Relaxed structures: Li2Se

One point defect at a time was put into strained Li2Se: Se vacancy; Cu interstitial; F interstitial. The perfect cell has 24 atoms. Its lattice was held, and the atoms relaxed.

A neutral Se vacancy in Li2Se (Immm), under +0.5% of biaxial strain in the (110) plane, 24-atom cell, relaxed in PBE (VASP):
{"group": "Immm", "cell": {"a": 8.474, "b": 8.535, "c": 12.07}, "sites": [["Li", "8l", 0, 0.2497, 0.1245], ["Li", "8l", 0, 0.2502, 0.3753], ["Li", "8m", 0.2484, 0, 0.1246], ["Li", "8m", 0.2498, 0, 0.3748], ["Se", "2b", 0, 0.5, 0.5], ["Se", "2c", 0, 0, 0.5], ["Se", "2d", 0, 0.5, 0], ["Se", "8k", 0.25, 0.25, 0.25]]}

A neutral Cu interstitial in Li2Se (Immm), under +0.5% of biaxial strain in the (110) plane, 24-atom cell, spin-polarized, relaxed in PBE (VASP):
{"group": "Immm", "cell": {"a": 8.474, "b": 8.535, "c": 12.07}, "sites": [["Cu", "2a", 0, 0, 0], ["Li", "8l", 0, 0.2482, 0.3756], ["Li", "8l", 0, 0.2521, 0.1264], ["Li", "8m", 0.2474, 0.5, 0.3738], ["Li", "8m", 0.2482, 0, 0.3762], ["Se", "4i", 0, 0, 0.2512], ["Se", "4j", 0, 0.5, 0.2498], ["Se", "8n", 0.2489, 0.249, 0.5]]}

A neutral F interstitial in Li2Se (Immm), under +0.5% of biaxial strain in the (110) plane, 24-atom cell, spin-polarized, relaxed in PBE (VASP):
25
Lattice="0 0 8.4737 -4.2674 -6.035 -4.2369 4.2674 -6.035 -4.2369" pbc="T T T"
Li 0.044 -10.513 -6.427
Se 0 -12.01 -4.268
Li -2.108 -7.458 -4.276
Li 2.174 -7.486 -4.275
Li 0.041 -10.496 -2.164
Se -2.095 -9.017 -2.165
Se 2.155 -9.01 -2.198
Li -0.11 -7.351 -2.113
Li -0.11 -4.598 -2.113
F -1.327 -5.975 -1.362
Li -2.077 -7.356 -0.186
Li -2.077 -4.594 -0.186
Se 0.038 -12.01 -0.051
Li 2.312 -7.614 -0.08
Li 2.312 -4.335 -0.08
Se 0.501 -5.975 0.372
Se -2.112 -8.975 2.039
Li 0.044 -1.436 2.047
Se 2.173 -8.967 2.072
Li 0.025 -7.589 2.204
Li 0.025 -4.36 2.204
Se 0.064 -5.975 4.181
Li -2.108 -4.492 4.198
Li 2.174 -4.464 4.198
Li 0.041 -1.454 6.309
